Relaxed structures: In4P3As

One point defect at a time was put into strained In4P3As: As-on-In antisite (site 2 of 4); In vacancy (site 3 of 4). The perfect cell has 32 atoms. Its lattice was held, and the atoms relaxed.

In4P3As (R3m), under +1% of biaxial strain in the (0001) plane ({111} on the underlying cubic axes), relaxed in PBEsol (GPAW):
{"group": "R3m", "cell": {"a": 4.236, "c": 40.732}, "sites": [["As", "3a", 0, 0, 0.4375], ["In", "3a", 0, 0, 0.2508], ["In", "3a", 0, 0, 0.502], ["In", "3a", 0, 0, 0.7485], ["In", "3a", 0, 0, 0.9997], ["P", "3a", 0, 0, 0.1883], ["P", "3a", 0, 0, 0.686], ["P", "3a", 0, 0, 0.9372]]}

A neutral As-on-In antisite (site 2 of 4) in In4P3As (R3m), under +1% of biaxial strain in the (0001) plane ({111} on the underlying cubic axes), 32-atom cell, relaxed in PBEsol (GPAW):
{"group": "R3m", "cell": {"a": 8.472, "c": 40.732}, "sites": [["As", "3a", 0, 0, 0.252], ["As", "3a", 0, 0, 0.4371], ["As", "9b", 0.1676, 0.3353, 0.7713], ["In", "3a", 0, 0, 0.5015], ["In", "3a", 0, 0, 0.7491], ["In", "3a", 0, 0, 0.9994], ["In", "9b", 0.0002, 0.5001, 0.2506], ["In", "9b", 0.0004, 0.5002, 0.7482], ["In", "9b", 0.1667, 0.3335, 0.3325], ["In", "9b", 0.1669, 0.3338, 0.8361], ["P", "3a", 0, 0, 0.1913], ["P", "3a", 0, 0, 0.6862], ["P", "3a", 0, 0, 0.9368], ["P", "9b", 0.0011, 0.5005, 0.1881], ["P", "9b", 0.1667, 0.3334, 0.019], ["P", "9b", 0.1672, 0.3344, 0.2697]]}

A neutral In vacancy (site 3 of 4) in In4P3As (R3m), under +1% of biaxial strain in the (0001) plane ({111} on the underlying cubic axes), 32-atom cell, relaxed in PBEsol (GPAW):
{"group": "R3m", "cell": {"a": 8.472, "c": 40.732}, "sites": [["As", "3a", 0, 0, 0.9502], ["As", "9b", 0.1682, 0.3364, 0.2708], ["In", "3a", 0, 0, 0.2487], ["In", "3a", 0, 0, 0.5003], ["In", "3a", 0, 0, 0.7495], ["In", "9b", 0.0002, 0.5001, 0.4991], ["In", "9b", 0.0006, 0.5003, 0.7482], ["In", "9b", 0.007, 0.5035, 0.0026], ["In", "9b", 0.1763, 0.3525, 0.5835], ["P", "3a", 0, 0, 0.1859], ["P", "3a", 0, 0, 0.4369], ["P", "3a", 0, 0, 0.6869], ["P", "9b", 0.0144, 0.5072, 0.6857], ["P", "9b", 0.1669, 0.3339, 0.7697], ["P", "9b", 0.1681, 0.3363, 0.5203]]}
